Relaxed structures: AlN

A uniaxial stress strained AlN along [11-20]. Positive strain is tensile. The atoms and the rest of the lattice relaxed, so that the only stress is the imposed one.

AlN (P63mc), -1% uniaxial strain along [11-20], relaxed in PBE (VASP):
{"group": "Cmc2_1", "cell": {"a": 3.097, "b": 5.434, "c": 5.026}, "sites": [["Al", "4a", 0, 0.3337, 0.5003], ["N", "4a", 0, 0.3346, 0.1197]]}

AlN (P63mc), +1% uniaxial strain along [11-20], relaxed in PBE (VASP):
{"group": "Cmc2_1", "cell": {"a": 3.16, "b": 5.403, "c": 5.007}, "sites": [["Al", "4a", 0, 0.333, 0.0012], ["N", "4a", 0, 0.3321, 0.6188]]}

AlN (P63mc), +2% uniaxial strain along [11-20], relaxed in PBE (VASP):
{"group": "Cmc2_1", "cell": {"a": 3.191, "b": 5.387, "c": 4.996}, "sites": [["Al", "4a", 0, 0.3326, 0.0017], ["N", "4a", 0, 0.3308, 0.6183]]}

AlN (P63mc), +2% uniaxial strain along [11-20], other dimensions held, relaxed in PBE (VASP):
{"group": "Cmc2_1", "cell": {"a": 3.191, "b": 5.419, "c": 5.017}, "sites": [["Al", "4a", 0, 0.3328, 0.0015], ["N", "4a", 0, 0.3315, 0.6185]]}
